Relaxed structures: Hf2ZrTi2S10

In Hf2ZrTi2S10, one Ti atom in 6 (site 1 of 2) was replaced by Fe, In or Bi. All runs used one cell of 45 atoms, in which the atoms and the lattice relaxed.

Hf2ZrTi2S10 (P3m1), relaxed in r2SCAN+rVV10:
{"group": "P3m1", "cell": {"a": 3.561, "c": 29.042}, "sites": [["Hf", "1a", 0, 0, 0.6], ["Hf", "1a", 0, 0, 0.8043], ["S", "1b", "1/3", "2/3", 0.0496], ["S", "1b", "1/3", "2/3", 0.243], ["S", "1b", "1/3", "2/3", 0.4472], ["S", "1b", "1/3", "2/3", 0.6506], ["S", "1b", "1/3", "2/3", 0.8548], ["S", "1c", "2/3", "1/3", 0.1504], ["S", "1c", "2/3", "1/3", 0.3443], ["S", "1c", "2/3", "1/3", 0.5495], ["S", "1c", "2/3", "1/3", 0.7537], ["S", "1c", "2/3", "1/3", 0.957], ["Ti", "1a", 0, 0, 0.0033], ["Ti", "1a", 0, 0, 0.1967], ["Zr", "1a", 0, 0, 0.3957]]}

Hf2ZrTi2S10 (P3m1), relaxed in rVV10:
{"group": "P3m1", "cell": {"a": 3.595, "c": 28.911}, "sites": [["Hf", "1a", 0, 0, 0.6001], ["Hf", "1a", 0, 0, 0.8044], ["S", "1b", "1/3", "2/3", 0.0504], ["S", "1b", "1/3", "2/3", 0.2436], ["S", "1b", "1/3", "2/3", 0.4478], ["S", "1b", "1/3", "2/3", 0.6515], ["S", "1b", "1/3", "2/3", 0.8558], ["S", "1c", "2/3", "1/3", 0.1496], ["S", "1c", "2/3", "1/3", 0.3434], ["S", "1c", "2/3", "1/3", 0.5486], ["S", "1c", "2/3", "1/3", 0.7529], ["S", "1c", "2/3", "1/3", 0.9564], ["Ti", "1a", 0, 0, 0.0034], ["Ti", "1a", 0, 0, 0.1966], ["Zr", "1a", 0, 0, 0.3956]]}

Fe substituting for Ti (site 1 of 2) in Hf2ZrTi2S10 (P3m1), 1 in 6, spin-polarized, relaxed in r2SCAN+rVV10:
{"group": "P31m", "cell": {"a": 6.177, "c": 28.802}, "sites": [["Fe", "1a", 0, 0, 0.0039], ["Hf", "1a", 0, 0, 0.6006], ["Hf", "1a", 0, 0, 0.806], ["Hf", "2b", "1/3", "2/3", 0.6006], ["Hf", "2b", "1/3", "2/3", 0.806], ["S", "3c", 0, 0.3324, 0.0497], ["S", "3c", 0, 0.3332, 0.2413], ["S", "3c", 0, 0.3333, 0.4466], ["S", "3c", 0, 0.3333, 0.6514], ["S", "3c", 0, 0.3335, 0.8569], ["S", "3c", 0, 0.6664, 0.1483], ["S", "3c", 0, 0.6667, 0.343], ["S", "3c", 0, 0.6667, 0.5496], ["S", "3c", 0, 0.6668, 0.755], ["S", "3c", 0, 0.6682, 0.9582], ["Ti", "1a", 0, 0, 0.1946], ["Ti", "2b", "1/3", "2/3", 0.0037], ["Ti", "2b", "1/3", "2/3", 0.1949], ["Zr", "1a", 0, 0, 0.3948], ["Zr", "2b", "1/3", "2/3", 0.3948]]}

Fe substituting for Ti (site 1 of 2) in Hf2ZrTi2S10 (P3m1), 1 in 6, spin-polarized, relaxed in rVV10 (doubtful):
{"group": "P31m", "cell": {"a": 6.218, "c": 28.733}, "sites": [["Fe", "1a", 0, 0, 0.9953], ["Hf", "1a", 0, 0, 0.194], ["Hf", "1a", 0, 0, 0.3995], ["Hf", "2b", "1/3", "2/3", 0.1941], ["Hf", "2b", "1/3", "2/3", 0.3995], ["S", "3c", 0, 0.3205, 0.0415], ["S", "3c", 0, 0.3327, 0.8525], ["S", "3c", 0, 0.3332, 0.2459], ["S", "3c", 0, 0.3333, 0.4513], ["S", "3c", 0, 0.3334, 0.6578], ["S", "3c", 0, 0.6658, 0.7578], ["S", "3c", 0, 0.6664, 0.1422], ["S", "3c", 0, 0.6667, 0.3477], ["S", "3c", 0, 0.6667, 0.5526], ["S", "3c", 0, 0.6793, 0.9506], ["Ti", "1a", 0, 0, 0.8026], ["Ti", "2b", "1/3", "2/3", 0.8065], ["Ti", "2b", "1/3", "2/3", 0.9967], ["Zr", "1a", 0, 0, 0.6052], ["Zr", "2b", "1/3", "2/3", 0.6051]]}

In substituting for Ti (site 1 of 2) in Hf2ZrTi2S10 (P3m1), 1 in 6, relaxed in r2SCAN+rVV10:
{"group": "P31m", "cell": {"a": 6.211, "c": 28.766}, "sites": [["Hf", "1a", 0, 0, 0.1948], ["Hf", "1a", 0, 0, 0.3998], ["Hf", "2b", "1/3", "2/3", 0.1947], ["Hf", "2b", "1/3", "2/3", 0.3998], ["In", "1a", 0, 0, 0.9943], ["S", "3c", 0, 0.3333, 0.6569], ["S", "3c", 0, 0.3333, 0.4505], ["S", "3c", 0, 0.3335, 0.2455], ["S", "3c", 0, 0.3335, 0.8508], ["S", "3c", 0, 0.3549, 0.0438], ["S", "3c", 0, 0.6419, 0.947], ["S", "3c", 0, 0.6666, 0.5537], ["S", "3c", 0, 0.6667, 0.3492], ["S", "3c", 0, 0.6668, 0.7583], ["S", "3c", 0, 0.6669, 0.1442], ["Ti", "1a", 0, 0, 0.8052], ["Ti", "2b", "1/3", "2/3", 0.8043], ["Ti", "2b", "1/3", "2/3", 0.9962], ["Zr", "1a", 0, 0, 0.6052], ["Zr", "2b", "1/3", "2/3", 0.6053]]}

In substituting for Ti (site 1 of 2) in Hf2ZrTi2S10 (P3m1), 1 in 6, relaxed in rVV10:
{"group": "P31m", "cell": {"a": 6.274, "c": 28.688}, "sites": [["Hf", "1a", 0, 0, 0.1952], ["Hf", "1a", 0, 0, 0.4], ["Hf", "2b", "1/3", "2/3", 0.1952], ["Hf", "2b", "1/3", "2/3", 0.4], ["In", "1a", 0, 0, 0.9933], ["S", "3c", 0, 0.3333, 0.6573], ["S", "3c", 0, 0.3333, 0.4514], ["S", "3c", 0, 0.3335, 0.2467], ["S", "3c", 0, 0.3342, 0.8509], ["S", "3c", 0, 0.3559, 0.0448], ["S", "3c", 0, 0.6384, 0.9461], ["S", "3c", 0, 0.6666, 0.553], ["S", "3c", 0, 0.6667, 0.3486], ["S", "3c", 0, 0.6669, 0.1439], ["S", "3c", 0, 0.6673, 0.7572], ["Ti", "1a", 0, 0, 0.806], ["Ti", "2b", "1/3", "2/3", 0.8031], ["Ti", "2b", "1/3", "2/3", 0.9968], ["Zr", "1a", 0, 0, 0.6051], ["Zr", "2b", "1/3", "2/3", 0.6051]]}

Bi substituting for Ti (site 1 of 2) in Hf2ZrTi2S10 (P3m1), 1 in 6, relaxed in r2SCAN+rVV10:
{"group": "P31m", "cell": {"a": 6.23, "c": 28.993}, "sites": [["Bi", "1a", 0, 0, 0.9958], ["Hf", "1a", 0, 0, 0.1974], ["Hf", "1a", 0, 0, 0.4005], ["Hf", "2b", "1/3", "2/3", 0.1971], ["Hf", "2b", "1/3", "2/3", 0.4005], ["S", "3c", 0, 0.333, 0.8477], ["S", "3c", 0, 0.3333, 0.4507], ["S", "3c", 0, 0.3333, 0.6551], ["S", "3c", 0, 0.3337, 0.2474], ["S", "3c", 0, 0.3671, 0.0455], ["S", "3c", 0, 0.6318, 0.9467], ["S", "3c", 0, 0.6665, 0.7561], ["S", "3c", 0, 0.6667, 0.3505], ["S", "3c", 0, 0.6667, 0.5532], ["S", "3c", 0, 0.6671, 0.1471], ["Ti", "1a", 0, 0, 0.8017], ["Ti", "2b", "1/3", "2/3", 0.8022], ["Ti", "2b", "1/3", "2/3", 0.9964], ["Zr", "1a", 0, 0, 0.6041], ["Zr", "2b", "1/3", "2/3", 0.6041]]}

Bi substituting for Ti (site 1 of 2) in Hf2ZrTi2S10 (P3m1), 1 in 6, relaxed in rVV10:
{"group": "P31m", "cell": {"a": 6.296, "c": 28.821}, "sites": [["Bi", "1a", 0, 0, 0.9951], ["Hf", "1a", 0, 0, 0.1971], ["Hf", "1a", 0, 0, 0.4005], ["Hf", "2b", "1/3", "2/3", 0.1969], ["Hf", "2b", "1/3", "2/3", 0.4005], ["S", "3c", 0, 0.3332, 0.6561], ["S", "3c", 0, 0.3333, 0.4515], ["S", "3c", 0, 0.3336, 0.248], ["S", "3c", 0, 0.3341, 0.8486], ["S", "3c", 0, 0.3697, 0.0464], ["S", "3c", 0, 0.6259, 0.9454], ["S", "3c", 0, 0.6666, 0.5526], ["S", "3c", 0, 0.6667, 0.3496], ["S", "3c", 0, 0.6671, 0.1461], ["S", "3c", 0, 0.6672, 0.7557], ["Ti", "1a", 0, 0, 0.8058], ["Ti", "2b", "1/3", "2/3", 0.8005], ["Ti", "2b", "1/3", "2/3", 0.9964], ["Zr", "1a", 0, 0, 0.6043], ["Zr", "2b", "1/3", "2/3", 0.6044]]}
